Orthorhombic CrOs3Al2 from first principles

This crystal was derived from CrRu3Al2 (Cmmm) by replacing Ru by Os.

How was it computed?
The geometry is from PBEsol (VASP, 500 eV cutoff) under symmetry constraints. Values from the machine-learned potential SevenNet-0 and SOGGA11 (VASP) follow a separate relaxation.

Computing times, on virtual CPUs of a shared Intel Xeon server
Method | k-points | One run
PBEsol (VASP) | 9×9×12 | not given
SOGGA11 (VASP) | 9×9×12 | not given
SevenNet-0 | n/a | under 1 s on 1 CPU
PBEsol+DMFT (w2dynamics) | 12×8×8 | 9.3 min on 8 CPUs
One run is the wall time to compute the 6-atom cell from scratch, at fixed geometry with those k-points, plus any analysis of its bands, orbitals and charges, which differs between methods. DMFT's k-points and times are for primitive cells, which can have fewer atoms, and one run covers its bands and all the iterations of its loop.

The anisotropy is the energy with the spins across an axis, as a mean over such directions, less that with them along it. Here that axis is the orthorhombic axis of 12.66 Å. It is the spin-orbit part alone, with no dipolar or shape energy, for a perfectly ordered crystal at 0 K, from the magnetic force theorem on a finer k-mesh than the one listed (in the first method, 16×16×22). In tests on 17 metals, PBEsol gave the measured sign for 16, but came within a factor of two for only 10. SOGGA11 is a GGA of the Minnesota family, which keeps the gradient expansion to second order and was otherwise fitted to molecules. Bulk CrOs3Al2 was computed with parallel spins. At its relaxed geometry under PBEsol, one antiparallel start ends within 15 meV per magnetic atom, so the true order is left open.

Where are the atoms?
The crystal is orthorhombic (Cmmm). Its primitive cell in fractional coordinates:
a, b, c = 6.673, 6.673, 2.957 Å; α, β, γ = 90°, 90°, 143.04°
Al 0.6666 0.3334 0
Al 0.3334 0.6666 0
Cr 0 0 0
Os 0.5 0.5 0.5
Os 0.8366 0.1634 0.5
Os 0.1634 0.8366 0.5

What does the calculation predict?
Formation energy (eV/atom): PBEsol gives −0.232, SevenNet-0 gives −0.323
Spin moment per atom (μB): PBEsol gives 0.12, SOGGA11 gives 0.00
Volume per atom (Å³): PBEsol gives 13.19, SevenNet-0 gives 13.51
Magnetocrystalline anisotropy (positive for an easy axis), in meV/atom: PBEsol gives 0.007

It has no band gap in PBEsol, and the states at the Fermi level are mainly Os d and Cr d. Dynamical mean-field theory (PBEsol+DMFT in w2dynamics; U = 4.5 eV and J = 0.7 eV on Cr d) describes the paramagnet at 600 K. Such results depend on U and J. The paramagnet is a Fermi liquid. It has a mass enhancement of 1.3 and unscreened d moments of up to 0.7 μB.

What is known of its stability?
At 0 K, SevenNet-0 finds it unstable, with imaginary vibration in a supercell of 12 atoms (down to 52i cm⁻¹).